Relaxed structures: AlBP2

Films of AlBP2 with (100) faces were cut to different thicknesses. Each has the bulk's composition, and bare surfaces. Indices refer to the conventional cell of the ordered crystal (C2/m). The in-plane lattice was held at the bulk's, and all atoms relaxed.

The (100) surface of AlBP2 (C2/m), 11.7 Å film, relaxed in PBEsol (GPAW):
16
Lattice="6.2081 0 0 0 3.4162 0 0 0 22.5517" pbc="T T F"
P 3.171 0 6.282
B 1.362 0 6.871
P 0.381 1.708 7.026
Al 4.208 1.708 7.536
Al 1.058 0 9.138
B 4.178 1.708 9.693
P 5.09 0 10.163
P 2.329 1.708 10.189
P 5.441 0 12.389
P 1.994 1.708 12.363
B 0.145 1.708 12.859
Al 3.265 0 13.414
Al 0.116 1.708 15.016
P 3.942 1.708 15.526
B 2.961 0 15.68
P 1.152 0 16.27

The (100) surface of AlBP2 (C2/m), 17.6 Å film, relaxed in PBEsol (GPAW):
24
Lattice="6.2081 0 0 0 3.4162 0 0 0 28.4264" pbc="T T F"
P 3.149 0 6.293
B 1.335 0 6.876
P 0.352 1.708 7.022
Al 4.184 1.708 7.545
Al 1.044 0 9.126
B 4.163 1.708 9.707
P 5.082 0 10.167
P 2.308 1.708 10.185
P 5.392 0 12.385
P 1.955 1.708 12.359
B 0.1 1.708 12.895
Al 3.209 0 13.377
Al 0.172 1.708 15.049
B 3.281 0 15.532
P 4.196 1.708 16.042
P 1.426 0 16.067
P 1.073 0 18.242
P 4.506 1.708 18.259
B 5.426 0 18.719
Al 2.337 1.708 19.3
Al 5.405 0 20.882
P 3.028 0 21.404
B 2.046 1.708 21.55
P 0.232 1.708 22.134
